Relaxed structures: Nb4CuGaC2

Films of Nb4CuGaC2 with (11-20) faces were cut to different thicknesses. Each has the bulk's composition, and bare surfaces. The in-plane lattice was held at the bulk's, and all atoms relaxed.

Nb4CuGaC2 (P-6m2), relaxed in PBEsol:
{"group": "P-6m2", "cell": {"a": 3.125, "c": 13.166}, "sites": [["C", "2i", "2/3", "1/3", 0.2432], ["Cu", "1a", 0, 0, 0], ["Ga", "1d", "1/3", "2/3", 0.5], ["Nb", "2g", 0, 0, 0.3359], ["Nb", "2h", "1/3", "2/3", 0.1535]]}

The (11-20) surface of Nb4CuGaC2 (P-6m2), 4.7 Å film, relaxed in PBEsol:
24
Lattice="13.1654 0 0 0 5.412 0 0 0 16.1245" pbc="T T F"
Cu 0 2.903 6.378
Nb 1.988 0.792 6.649
Nb 11.178 0.792 6.649
Nb 4.253 2.735 6.58
Nb 8.913 2.735 6.58
C 3.166 4.499 6.568
C 9.999 4.499 6.568
Ga 6.583 1.172 6.674
C 3.192 1.742 8.062
C 9.974 1.742 8.062
Nb 1.939 3.532 8.062
Nb 11.227 3.532 8.062
Ga 6.583 3.588 8.062
Cu 0 5.199 8.062
Nb 4.426 5.385 8.062
Nb 8.74 5.385 8.062
Nb 1.988 0.792 9.475
Nb 11.178 0.792 9.475
Ga 6.583 1.172 9.45
Nb 4.253 2.735 9.545
Nb 8.913 2.735 9.545
C 3.166 4.499 9.556
C 9.999 4.499 9.556
Cu 0 2.903 9.747

The (11-20) surface of Nb4CuGaC2 (P-6m2), 6.2 Å film, relaxed in PBEsol:
32
Lattice="13.1654 0 0 0 5.412 0 0 0 17.6867" pbc="T T F"
Nb 2.179 0.853 6.551
Nb 10.987 0.853 6.551
Nb 4.342 2.808 6.552
Nb 8.823 2.808 6.552
C 3.214 4.533 6.574
C 9.951 4.533 6.574
Ga 6.583 1.229 6.78
Cu 0 2.133 7.632
Cu 0 5.187 7.623
Ga 6.583 3.699 7.843
Nb 4.487 0.032 8.073
Nb 8.678 0.032 8.073
C 3.286 1.85 8.058
C 9.88 1.85 8.058
Nb 2.051 3.644 8.159
Nb 11.115 3.644 8.159
Nb 2.051 0.938 9.528
Nb 11.115 0.938 9.528
Nb 4.487 2.738 9.614
Nb 8.678 2.738 9.614
C 3.286 4.556 9.629
C 9.88 4.556 9.629
Ga 6.583 0.993 9.844
Cu 0 2.481 10.064
Cu 0 4.839 10.055
Ga 6.583 3.935 10.906
Nb 4.342 0.102 11.135
Nb 8.823 0.102 11.135
C 3.214 1.827 11.113
C 9.951 1.827 11.113
Nb 2.179 3.559 11.136
Nb 10.987 3.559 11.136

The (11-20) surface of Nb4CuGaC2 (P-6m2), 7.8 Å film, relaxed in PBEsol:
40
Lattice="13.1654 0 0 0 5.412 0 0 0 19.249" pbc="T T F"
Cu 0 2.975 6.5
C 3.106 4.512 6.542
C 10.06 4.512 6.542
Nb 4.295 2.806 6.56
Nb 8.87 2.806 6.56
Nb 1.901 0.782 6.716
Nb 11.265 0.782 6.716
Ga 6.583 1.186 6.732
Ga 6.583 3.651 7.847
C 3.235 1.797 8.032
C 9.93 1.797 8.032
Nb 4.42 5.406 7.982
Nb 8.745 5.406 7.982
Nb 1.996 3.553 8.091
Nb 11.169 3.553 8.091
Cu 0 5.261 8.321
Ga 6.583 0.798 9.624
Nb 2.137 0.872 9.624
Nb 11.029 0.872 9.624
Cu 0 2.463 9.624
Nb 4.451 2.679 9.624
Nb 8.715 2.679 9.624
C 3.275 4.467 9.624
C 9.891 4.467 9.624
Cu 0 5.261 10.928
C 3.235 1.797 11.217
C 9.93 1.797 11.217
Nb 1.996 3.553 11.158
Nb 11.169 3.553 11.158
Nb 4.42 5.406 11.267
Nb 8.745 5.406 11.267
Ga 6.583 3.651 11.402
Nb 1.901 0.782 12.533
Nb 11.265 0.782 12.533
Ga 6.583 1.186 12.517
Nb 4.295 2.806 12.689
Nb 8.87 2.806 12.689
Cu 0 2.975 12.749
C 3.106 4.512 12.707
C 10.06 4.512 12.707
